Cu5RuAl6 (Cmmm)

This crystal was derived from Rh5PtAl6 (Cmmm) by replacing Pt by Ru, then replacing Rh by Cu.

How was it computed?
Structure relaxed by r2SCAN in a DFT program. Relaxed separately: the hybrid HSE06, PBEsol and the machine-learned potential PET-OMat-S.

Computing times, on virtual CPUs of a shared AMD EPYC server
Method | k-points | One run
r2SCAN | 7×7×5 | 52 s on 1 CPU
PBEsol | 7×7×5 | 44 s on 1 CPU
r2SCAN (second run) | 7×7×5 | 36 s on 1 CPU
HSE06 | 7×7×5 | 46 s on 8 CPUs
PET-OMat-S | n/a | under 1 s on 1 CPU
One run is the wall time to compute the 12-atom cell from scratch, at fixed geometry with those k-points, plus any analysis of its bands, orbitals and charges, which differs between methods.

HSE06 tends to make a metal's bands too wide and its moments too large, so a GGA is often nearer to measurement. The density of states is a broadened average over interpolated bands, and can be 20% or more from the value at the Fermi level itself.

Where are the atoms?
The crystal is orthorhombic, Cmmm (No. 65), with a = 4.177 Å, b = 12.644 Å, c = 5.885 Å. Its sites are Al 4l (0, 1/2, 0.246), 8n (0, 0.1667, 0.255); Cu 2a (0, 0, 0), 4i (0, 0.3271, 0), 4j (0, 0.3390, 1/2); Ru 2d (0, 0, 1/2).

What is known of its stability?
At 0 K, PBEsol finds no imaginary vibration at the zone centre.

What does the calculation predict?
Property | r2SCAN | HSE06 | PBEsol | PET-OMat-S
Formation energy (eV/atom) | −0.351 | −0.365 | −0.323 | −0.312
Volume per atom (Å³) | 12.95 | 13.17 | 12.91 | 13.30
Bulk modulus (GPa) | 150 | 137 | 147 | 131
Density of states within 0.4 eV of E_F (states/eV per atom) | 0.23 | 0.20 | 0.25 | n/a
Shear modulus (GPa) | 66 | 61 | 59 | 43
Debye temperature from elasticity (K) | 464 | 445 | 438 | 379
Highest phonon at Γ (cm⁻¹) | n/a | 367 | 371 | 366

It has no band gap in r2SCAN. It has none in HSE06 either.